Crystal record: Ba2NiO4 (Fd-3m)

Ba2NiO4 was modelled from Sr2NiO4 (Fd-3m) by replacing Sr by Ba.

Method
We optimised the atoms and lattice with plane-wave PBEsol in GPAW, keeping the symmetry. For comparison we relaxed it with the machine-learned potential SevenNet-l3i5.

Computing times, on virtual CPUs of a shared AMD EPYC server
Method | k-points | One run
PBEsol (GPAW) | 5×5×5 | 14 min on 8 CPUs
r2SCAN (VASP) | 5×5×5 | not given
MS1 (VASP) | 5×5×5 | not given
HSE06 (VASP) | 3×3×3 | not given
SevenNet-l3i5 | n/a | 1 s on 1 CPU
One run is the wall time to compute the 14-atom cell from scratch, at fixed geometry with those k-points, plus any analysis of its bands, orbitals and charges, which differs between methods.

A machine-learned potential finds that this structure, once disturbed, distorts and gains at least 282 meV per atom. Bulk Ba2NiO4 was computed with parallel spins. At its relaxed geometry under PBEsol, one antiparallel start ends within 15 meV per magnetic atom, so the true order is left open.

Properties
Property | Method and value
Formation energy (eV/atom) | PBEsol gives −1.433
Spin moment per atom (μB) | PBEsol gives 0.57
Volume per atom (Å³) | PBEsol gives 17.35, SevenNet-l3i5 gives 17.89
Bulk modulus (GPa) | SevenNet-l3i5 gives 78

It has no band gap in PBEsol. MS1 in the program VASP disagrees on the spin moment per atom, giving 0.29 μB. The hybrid M05 in the program VASP has no result, as it ends with partly filled bands, in which exact exchange at long range can trap a run. PBEsol+DMFT in the program w2dynamics has no result, as its self-consistent loop didn't settle.

Stability
At 0 K, SevenNet-l3i5 finds it unstable, with imaginary vibration at the zone centre (down to 51i cm⁻¹).

Structure
The crystal is cubic (Fd-3m). Its primitive cell in extended XYZ format, in Å:
14
Lattice="0 4.9523 4.9523 4.9523 0 4.9523 4.9523 4.9523 0" pbc="T T T"
O 8.834 8.834 8.834
O 3.547 3.547 3.547
O 3.547 6.358 6.358
O 8.834 6.023 6.023
O 6.023 6.023 8.834
O 6.358 6.358 3.547
O 6.358 3.547 6.358
O 6.023 8.834 6.023
Ni 0 0 0
Ni 2.476 2.476 2.476
Ba 6.19 6.19 6.19
Ba 6.19 3.714 3.714
Ba 3.714 3.714 6.19
Ba 3.714 6.19 3.714